Relaxed structures: AlNbO4

In AlNbO4, one Al atom in 6 was replaced by Ni, As or Se. All runs used one cell of 36 atoms, in which the atoms and the lattice relaxed.

AlNbO4 (C2/m), relaxed in PBEsol:
{"group": "C2/m", "cell": {"a": 12.152, "b": 3.767, "c": 6.471, "beta": 107.79}, "sites": [["Al", "4i", 0.2019, 0, 0.3229], ["Nb", "4i", 0.1048, 0, 0.7348], ["O", "4i", 0.057, 0, 0.363], ["O", "4i", 0.1407, 0, 0.0251], ["O", "4i", 0.1423, 0.5, 0.7031], ["O", "4i", 0.237, 0.5, 0.3577]]}

AlNbO4 (C2/m), relaxed in r2SCANh:
{"group": "C2/m", "cell": {"a": 12.098, "b": 3.758, "c": 6.461, "beta": 107.74}, "sites": [["Al", "4i", 0.202, 0, 0.3234], ["Nb", "4i", 0.1048, 0, 0.7368], ["O", "4i", 0.0571, 0, 0.3625], ["O", "4i", 0.1408, 0, 0.0261], ["O", "4i", 0.1423, 0.5, 0.7036], ["O", "4i", 0.2371, 0.5, 0.3582]]}

Ni substituting for Al in AlNbO4 (C2/m), 1 in 6, spin-polarized, relaxed in PBEsol:
36
Lattice="1.9987 -3.7692 -6.1376 -4.1184 1.8841 -6.1344 6.1159 5.652 -0.0022" pbc="T T T"
O 1.628 1.886 -10.453
Ni -0.257 -1.886 -10.258
O 0.088 0.007 -10.07
O 3.899 3.77 -10.024
O -0.149 -1.886 -8.375
O 2.031 0.027 -8.364
O -0.193 1.885 -8.325
O 1.99 3.771 -8.345
Al 0.182 0.014 -8.123
Al 0.146 3.771 -8.121
O 4.344 1.897 -7.972
O -1.765 -0.017 -7.95
Nb 3.808 0.009 -7.777
Nb 3.774 3.767 -7.8
Nb -2.302 1.873 -7.744
O 0.341 -0.039 -6.297
O 6.429 1.907 -6.307
O 0.302 3.784 -6.298
O 3.651 0.013 -5.99
O -2.39 1.877 -5.951
O 3.66 3.759 -6.004
Nb 0.202 -0.009 -4.505
Nb 6.276 1.886 -4.515
Nb 0.191 3.773 -4.51
O -0.186 1.878 -4.289
O 5.744 3.769 -4.308
Al 3.806 0.015 -4.164
Al 3.804 3.752 -4.178
O 1.974 -0.045 -3.886
O 4.152 1.883 -3.945
O 1.971 3.813 -3.921
O 4.214 5.646 -3.937
O 0.037 -0.032 -2.199
O 3.916 3.768 -2.206
Al 4.3 5.634 -1.992
O 2.314 1.886 -1.828

Ni substituting for Al in AlNbO4 (C2/m), 1 in 6, spin-polarized, relaxed in r2SCANh:
36
Lattice="1.9943 -3.7593 -6.1354 -4.1014 1.8792 -6.1296 6.0948 5.6374 -0.0048" pbc="T T T"
O 1.626 1.882 -10.45
Ni -0.252 -1.882 -10.241
O 0.092 0.006 -10.062
O 3.877 3.761 -10.016
O -0.14 -1.882 -8.37
O 2.027 0.028 -8.359
O -0.191 1.881 -8.324
O 1.98 3.762 -8.331
Al 0.188 0.015 -8.121
Al 0.146 3.762 -8.12
O 4.332 1.895 -7.965
O -1.754 -0.019 -7.945
Nb 3.795 0.01 -7.763
Nb 3.753 3.757 -7.784
Nb -2.293 1.867 -7.734
O 0.342 -0.04 -6.301
O 6.414 1.899 -6.313
O 0.298 3.777 -6.299
O 3.645 0.013 -5.984
O 3.647 3.752 -5.996
O -2.383 1.869 -5.95
Nb 0.211 -0.009 -4.518
Nb 6.255 1.881 -4.529
Nb 0.2 3.764 -4.519
O -0.17 1.874 -4.295
O 5.725 3.759 -4.314
Al 3.798 0.013 -4.16
Al 3.794 3.747 -4.173
O 1.974 -0.052 -3.896
O 4.138 1.879 -3.94
O 1.97 3.809 -3.922
O 4.2 5.632 -3.932
O 0.039 -0.034 -2.2
O 3.901 3.758 -2.207
Al 4.289 5.617 -1.993
O 2.304 1.88 -1.83

Ni substituting for Al in AlNbO4 (C2/m), 1 in 6, spin-polarized, relaxed in HSE06:
36
Lattice="1.9935 -3.7604 -6.1297 -4.1107 1.8806 -6.128 6.1033 5.6399 -0.0018" pbc="T T T"
O 1.623 1.883 -10.445
Ni -0.255 -1.884 -10.236
O 0.092 0.001 -10.056
O 3.869 3.762 -10.008
O -0.153 -1.882 -8.372
O 2.03 0.028 -8.352
O -0.204 1.881 -8.318
O 1.981 3.765 -8.322
Al 0.183 0.016 -8.113
Al 0.141 3.765 -8.112
O 4.33 1.897 -7.952
O -1.764 -0.018 -7.935
Nb 3.796 0.011 -7.76
Nb 3.753 3.76 -7.781
Nb -2.3 1.869 -7.731
O 0.343 -0.04 -6.289
O 6.419 1.9 -6.296
O 0.296 3.779 -6.287
O 3.645 0.012 -5.986
O -2.391 1.876 -5.954
O 3.647 3.756 -5.998
Nb 0.211 -0.009 -4.51
Nb 6.258 1.882 -4.518
Nb 0.198 3.765 -4.512
O -0.165 1.874 -4.298
O 5.73 3.762 -4.311
Al 3.8 0.011 -4.158
Al 3.797 3.751 -4.171
O 1.971 -0.053 -3.895
O 4.148 1.88 -3.936
O 1.967 3.812 -3.921
O 4.21 5.64 -3.929
O 0.043 -0.033 -2.196
O 3.899 3.762 -2.204
Al 4.295 5.62 -1.986
O 2.305 1.881 -1.825

As substituting for Al in AlNbO4 (C2/m), 1 in 6, relaxed in PBEsol:
36
Lattice="1.9387 -3.8406 -6.2218 -4.1609 1.8526 -6.231 6.1303 5.7265 0.0811" pbc="T T T"
As -0.51 -2.06 -10.62
O 1.64 1.921 -10.546
O 0.141 0.096 -10.133
O 3.822 3.655 -10.072
O 1.98 -0.073 -8.393
O -0.266 1.881 -8.393
O 1.957 3.781 -8.385
O -0.28 -1.975 -8.346
O -1.832 -0.079 -8.156
Al 0.112 -0.079 -8.223
Al 0.113 3.764 -8.13
Nb -2.378 1.824 -8
O 4.272 1.874 -7.973
Nb 3.755 -0.03 -7.808
Nb 3.746 3.771 -7.776
O 0.246 -0.05 -6.38
O -2.802 1.541 -6.257
O 6.427 1.893 -6.304
O 0.253 3.841 -6.297
O 3.671 0.006 -6.009
O 3.621 3.794 -5.984
Nb 0.201 -0.017 -4.584
Nb 6.214 1.923 -4.52
Nb 0.18 3.805 -4.498
O -0.084 1.879 -4.416
O 5.741 3.811 -4.304
Al 3.855 0.036 -4.163
Al 3.788 3.781 -4.141
O 1.989 -0.082 -3.97
O 4.15 1.912 -3.924
O 1.965 3.864 -3.86
O 4.173 5.672 -3.939
O -0.009 0.002 -2.365
O 3.914 3.808 -2.166
Al 4.285 5.721 -1.909
O 2.296 1.88 -1.746

As substituting for Al in AlNbO4 (C2/m), 1 in 6, relaxed in r2SCANh:
36
Lattice="1.9081 -3.8557 -6.2246 -4.1605 1.8265 -6.2336 6.1046 5.7214 0.1204" pbc="T T T"
O 1.615 1.907 -10.529
O 0.149 0.093 -10.093
O 3.793 3.581 -10.072
O 1.947 -0.118 -8.351
O -0.301 1.864 -8.372
O 1.932 3.755 -8.37
O -0.317 -2.004 -8.304
O -1.848 -0.107 -8.176
Al 0.087 -0.141 -8.225
Al 0.094 3.732 -8.101
Nb -2.401 1.78 -8.016
O 4.22 1.843 -7.934
Nb 3.709 -0.058 -7.766
Nb 3.714 3.738 -7.728
O 0.216 -0.054 -6.381
O -2.869 1.41 -6.275
O 6.372 1.881 -6.273
O 0.229 3.828 -6.278
O 3.643 -0.012 -5.974
O 3.58 3.776 -5.947
Nb 0.209 -0.014 -4.596
As -2.508 1.702 -4.519
Nb 6.168 1.922 -4.499
Nb 0.17 3.787 -4.482
O -0.005 1.863 -4.397
O 5.694 3.813 -4.272
Al 3.847 0.028 -4.131
Al 3.753 3.773 -4.107
O 1.986 -0.105 -3.947
O 4.118 1.908 -3.896
O 4.116 5.686 -3.931
O 1.948 3.873 -3.826
O -0.028 -0.008 -2.376
O 3.886 3.803 -2.146
Al 4.25 5.732 -1.868
O 2.263 1.856 -1.698

As substituting for Al in AlNbO4 (C2/m), 1 in 6, relaxed in HSE06:
36
Lattice="1.9114 -3.8513 -6.2211 -4.1623 1.8303 -6.2322 6.1133 5.7244 0.1138" pbc="T T T"
O 1.622 1.912 -10.537
O 0.156 0.097 -10.094
O 3.795 3.592 -10.073
O 1.957 -0.11 -8.353
O -0.302 1.869 -8.373
O 1.94 3.761 -8.368
O -0.323 -1.999 -8.312
O -1.85 -0.101 -8.165
Al 0.09 -0.127 -8.22
Al 0.098 3.738 -8.102
Nb -2.398 1.79 -8.011
O 4.226 1.851 -7.933
Nb 3.716 -0.051 -7.77
Nb 3.719 3.747 -7.733
O 0.226 -0.057 -6.371
O -2.845 1.452 -6.274
O 6.381 1.891 -6.268
O 0.236 3.829 -6.273
O 3.645 -0.011 -5.985
O 3.586 3.781 -5.958
Nb 0.207 -0.014 -4.592
As -2.499 1.715 -4.486
Nb 6.176 1.923 -4.5
Nb 0.173 3.788 -4.484
O -0.021 1.864 -4.408
O 5.705 3.815 -4.278
Al 3.85 0.029 -4.137
Al 3.761 3.776 -4.113
O 1.982 -0.099 -3.951
O 4.132 1.91 -3.901
O 4.13 5.688 -3.935
O 1.948 3.869 -3.834
O -0.022 -0.005 -2.372
O 3.887 3.806 -2.148
Al 4.258 5.731 -1.87
O 2.269 1.862 -1.707

Se substituting for Al in AlNbO4 (C2/m), 1 in 6, spin-polarized, relaxed in PBEsol:
36
Lattice="1.9271 -3.8661 -6.221 -4.1764 1.8811 -6.2525 6.1031 5.7471 0.0947" pbc="T T T"
Se -0.656 -1.885 -10.775
O 1.631 1.897 -10.547
O 0.105 0.121 -10.096
O 3.772 3.793 -10.12
O -0.326 -1.966 -8.36
O 1.963 -0.102 -8.385
O -0.287 1.908 -8.406
O 1.942 3.781 -8.406
Al 0.089 -0.091 -8.199
O -1.871 -0.058 -8.091
Nb -2.389 1.854 -8.081
Al 0.099 3.789 -8.117
O 4.223 1.865 -8.022
Nb 3.744 -0.054 -7.795
Nb 3.72 3.776 -7.76
O 0.208 -0.035 -6.368
O 6.347 1.861 -6.343
O 0.261 3.853 -6.288
O -2.892 1.743 -6.249
O 3.661 -0.004 -5.991
O 3.606 3.757 -5.972
Nb 0.115 -0.004 -4.573
Nb 6.143 1.898 -4.566
Nb 0.187 3.823 -4.486
O -0.176 1.907 -4.435
O 5.795 3.778 -4.322
Al 3.83 0.023 -4.147
Al 3.801 3.774 -4.12
O 1.955 -0.048 -3.931
O 4.142 1.897 -3.93
O 1.965 3.836 -3.861
O 4.239 5.575 -3.902
O -0.008 0.025 -2.336
O 3.898 3.785 -2.142
Al 4.234 5.765 -1.974
O 2.302 1.885 -1.721

Se substituting for Al in AlNbO4 (C2/m), 1 in 6, spin-polarized, relaxed in HSE06:
36
Lattice="1.8831 -3.9053 -6.2419 -4.2059 1.8402 -6.2749 6.0513 5.7063 0.1839" pbc="T T T"
Se -0.835 -1.717 -11.211
O 1.572 1.834 -10.515
O 0.06 0.029 -10.061
O 3.745 3.784 -10.146
O -0.359 1.86 -8.409
O 1.897 3.687 -8.394
O -0.381 -2.02 -8.258
O 1.909 -0.178 -8.327
Al 0.04 -0.193 -8.193
O -1.905 -0.12 -8.167
Al 0.065 3.689 -8.068
O 4.127 1.764 -7.96
Nb 3.671 -0.147 -7.732
Nb 3.661 3.682 -7.681
O 0.109 -0.004 -6.359
O -3.075 1.262 -6.359
O 6.233 1.785 -6.272
O 0.21 3.79 -6.239
O 3.614 -0.098 -5.943
O 3.52 3.702 -5.915
Nb 0.028 0.033 -4.577
Nb 6.084 1.87 -4.511
O -0.094 1.901 -4.361
Nb 0.177 3.801 -4.442
O 5.709 3.728 -4.267
Al 3.81 -0.032 -4.098
Al 3.752 3.748 -4.053
O 1.911 -0.111 -3.907
O 4.101 1.849 -3.9
O 1.931 3.808 -3.789
O 4.159 5.563 -3.815
O -0.05 0.018 -2.344
O 3.819 3.684 -2.08
Nb 1.746 -0.09 -1.89
Al 4.161 5.773 -1.906
O 2.196 1.766 -1.572
